Ti7Ru3Al4 (P4mm)

This crystal was built from Ti7Cu3Al4 (P4mm; itself made from TiAl by substitution) by replacing Cu by Ru.

PBE: plane-wave DFT (Quantum ESPRESSO), gave the structure
MACE-MPA-0: machine-learned potential, relaxed for itself

Computing times, on virtual CPUs of a shared server
Method | k-points | One run
PBE (Quantum ESPRESSO) | 11×11×1 | 4.4 min on 8 CPUs
MACE-MPA-0 | n/a | under 1 s on 1 CPU
One run is the wall time to compute the 14-atom cell from scratch, at fixed geometry with those k-points, plus any analysis of its bands, orbitals and charges, which differs between methods.

The cell's proportions changed by 24% as it relaxed. The density of states is a broadened average over interpolated bands, and can be 20% or more from the value at the Fermi level itself.

The crystal is tetragonal (P4mm). Its primitive cell in POSCAR format:
Ti7Ru3Al4
1.0
-3.0409 0 0
0 -3.0409 0
0 0 23.7432
Al Ti Ru
4 7 3
Direct
0 0 0.1482
0 0 0.5574
0 0 0.7125
0 0 0.8682
0.5 0.5 0.073
0.5 0.5 0.223
0.5 0.5 0.3525
0.5 0.5 0.4816
0.5 0.5 0.6341
0.5 0.5 0.791
0.5 0.5 0.9447
0 0 0.0101
0 0 0.2863
0 0 0.4174

Property | Method and value
Formation energy (eV/atom) | PBE gives −0.485, MACE-MPA-0 gives −0.497
Volume per atom (Å³) | PBE gives 15.68, MACE-MPA-0 gives 15.66
Bulk modulus (GPa) | MACE-MPA-0 gives 131
Density of states within 0.4 eV of E_F (states/eV per atom) | PBE gives 0.82

It has no band gap in PBE, and the states at the Fermi level are mainly Ti d.

At 0 K, MACE-MPA-0 finds it unstable, with imaginary vibration in a supercell of 56 atoms (down to 38i cm⁻¹).